Crystal record: Mg6TiS8 (Fm-3m)

This crystal was modelled from Mg6MnO8 (Fm-3m) by replacing Mn by Ti, then replacing O by S.

VASP relaxed the cell in HSE06, with PBE PAW potentials (Mg, S, Ti_sv), a 520 eV cutoff, Gaussian smearing of 0.02 eV, 25% exact exchange screened at 0.2 1/Å, and energies, forces and stresses corrected to twice the k-points along each axis by r2SCAN's change. A copy was also relaxed with r2SCAN (VASP) and the machine-learned potential SevenNet-l3i5.

Computing times, on virtual CPUs of a shared AMD EPYC server
Method | k-points | One run
HSE06 (VASP) | 2×2×2 | not given
r2SCAN (VASP) | 5×5×5 | not given
r2SCAN+rVV10 (our DFT code) | 5×5×5 | 15 s on 1 CPU
DD-RSH-CAM (our DFT code) | 3×3×3 | 46 s on 2 CPUs
SevenNet-l3i5 | n/a | under 1 s on 1 CPU
One run is the wall time to compute the 15-atom cell from scratch, at fixed geometry with those k-points, plus any analysis of its bands, orbitals and charges, which differs between methods. One run of DD-RSH-CAM (our DFT code) leaves out the run for its permittivity. Semilocal runs correct the energies, forces and stresses of HSE06 (VASP) for a coarse k-mesh, and a single run's time leaves them out.

The formation energy's elemental references include the S8 molecule. Optical values are for the mean permittivity over polarisations, from direct transitions, broadened by 0.1 eV or more, and lack excitons, local fields and phonons. They have a k-mesh of their own (8×8×8), which can leave them a few per cent off. For HSE06 they come from its own bands, often on a coarser mesh. The onset of absorption is not the band gap. In tests on known crystals, it was typically 23% too low in PBEsol and 8% too low in r2SCAN, but 9% too high with the hybrid HSE06. The HSE06 k-mesh is coarse, which can put its gap about 0.05 eV off.

The crystal is cubic (Fm-3m). Its primitive cell in extended XYZ format, in Å:
15
Lattice="0 0 7.3025 5.1636 -3.6512 3.6512 5.1636 3.6512 3.6512" pbc="T T T"
S 2.582 0 3.651
S 7.745 0 10.954
S 5.164 1.921 9.223
S 2.447 0 7.302
S 7.88 0 7.302
S 5.164 -1.921 9.223
S 5.164 1.921 5.382
S 5.164 -1.921 5.382
Mg 2.582 1.826 5.477
Mg 0 0 3.651
Mg 5.164 0 3.651
Mg 2.582 -1.826 1.826
Mg 2.582 -1.826 5.477
Mg 2.582 1.826 1.826
Ti 0 0 0

Property | HSE06 | r2SCAN | SevenNet-l3i5
Band gap (eV) | 2.27 | 1.47 | n/a
Formation energy (eV/atom) | −1.528 | −1.635 | −1.382
Volume per atom (Å³) | 18.36 | 18.41 | 18.84
Onset of strong absorption (10 per μm), in eV | 2.60 | 1.80 | n/a

In HSE06 the gap is indirect; the valence edge is mainly S p; the conduction edge is mainly Ti d. The hybrid DD-RSH-CAM in our DFT code disagrees on the band gap, giving 2.97 eV. The Bethe-Salpeter method HSE06+BSE in the program VASP has no result, as it failed a test of convergence.

At 0 K, PBEsol in the program VASP finds no imaginary vibration at the zone centre.